Relaxed structures: PbTi2SnS6

In PbTi2SnS6, every Pb atom was replaced by Ge, Sr or Ba. Each began in the structure of PbTi2SnS6, and the atoms and the lattice relaxed within its symmetry.

SrTi2SnS6 (P4/mmm), unstable to distortion according to a learned potential, relaxed in PBEsol (VASP):
{"group": "P4/mmm", "cell": {"a": 4.698, "c": 9.398}, "sites": [["S", "1c", 0.5, 0.5, 0], ["S", "1d", 0.5, 0.5, 0.5], ["S", "4i", 0, 0.5, 0.2449], ["Sn", "1a", 0, 0, 0], ["Sr", "1b", 0, 0, 0.5], ["Ti", "2h", 0.5, 0.5, 0.2495]]}

BaTi2SnS6 (P4/mmm), unstable to distortion according to a learned potential, relaxed in PBEsol (VASP):
{"group": "P4/mmm", "cell": {"a": 4.728, "c": 9.392}, "sites": [["Ba", "1b", 0, 0, 0.5], ["S", "1c", 0.5, 0.5, 0], ["S", "1d", 0.5, 0.5, 0.5], ["S", "4i", 0, 0.5, 0.2406], ["Sn", "1a", 0, 0, 0], ["Ti", "2h", 0.5, 0.5, 0.2478]]}

BaTi2SnS6 (P4/mmm), held on the lattice of PbTi2SnS6, relaxed in PBEsol (VASP):
{"group": "P4/mmm", "cell": {"a": 4.691, "c": 9.389}, "sites": [["Ba", "1b", 0, 0, 0.5], ["S", "1c", 0.5, 0.5, 0], ["S", "1d", 0.5, 0.5, 0.5], ["S", "4i", 0, 0.5, 0.2411], ["Sn", "1a", 0, 0, 0], ["Ti", "2h", 0.5, 0.5, 0.2483]]}
